Monoclinic WTaMoRu5 from first principles

This crystal was derived from WMo2Ru5 (Fmm2) by replacing 50% of the Mo by Ta in an ordered pattern.

PBEsol: plane-wave DFT, gave the structure
HSE06: hybrid DFT, relaxed for itself
PET-OMat-S: machine-learned potential, relaxed for itself
HISS: hybrid DFT, relaxed for itself

Computing times, on virtual CPUs of a shared AMD EPYC server
Method | k-points | One run
PBEsol | 9×9×9 | 3.1 min on 1 CPU
r2SCAN | 9×9×9 | 2.3 min on 1 CPU
HSE06 | 7×7×7 | 86 s on 8 CPUs
HISS | 7×7×7 | 97 s on 6 CPUs
PET-OMat-S | n/a | under 1 s on 1 CPU
One run is the wall time to compute the 8-atom cell from scratch, at fixed geometry with those k-points, plus any analysis of its bands, orbitals and charges, which differs between methods.

HSE06 tends to make a metal's bands too wide and its moments too large, so a GGA is often nearer to measurement. HISS tends to make a metal's bands too wide and its moments too large, so a GGA is often nearer to measurement. HISS is a doubly range-separated hybrid on PBE, with exact exchange only at middle range. The density of states is a broadened average over interpolated bands, and can be 20% or more from the value at the Fermi level itself.

The crystal is monoclinic (Cm). Its primitive cell in extended XYZ format, in Å:
8
Lattice="0 4.4158 4.6936 2.7777 -0.0013 4.6948 2.7777 4.4171 -0.0012" pbc="T T T"
Ta 2.778 6.469 6.366
Mo 2.778 2.372 6.378
Ru 2.778 4.38 4.711
Ru 1.387 2.214 4.037
Ru 4.168 6.63 8.731
Ru 1.436 4.385 2.359
Ru 4.119 4.385 2.359
W 2.778 0.073 4.672

At 0 K, PBEsol finds no imaginary vibration at the zone centre.

Property | PBEsol | HSE06 | PET-OMat-S | HISS
Formation energy (eV/atom) | −0.076 | −0.131 | −0.078 | n/a
Volume per atom (Å³) | 14.40 | 14.45 | 14.90 | 14.32
Bulk modulus (GPa) | 304 | n/a | 263 | n/a
Density of states within 0.4 eV of E_F (states/eV per atom) | 0.89 | 0.57 | n/a | 0.50
Shear modulus (GPa) | 123 | n/a | 96 | n/a
Debye temperature from elasticity (K) | 408 | n/a | 364 | n/a

It has no band gap in PBEsol. It has none in HSE06 or HISS either.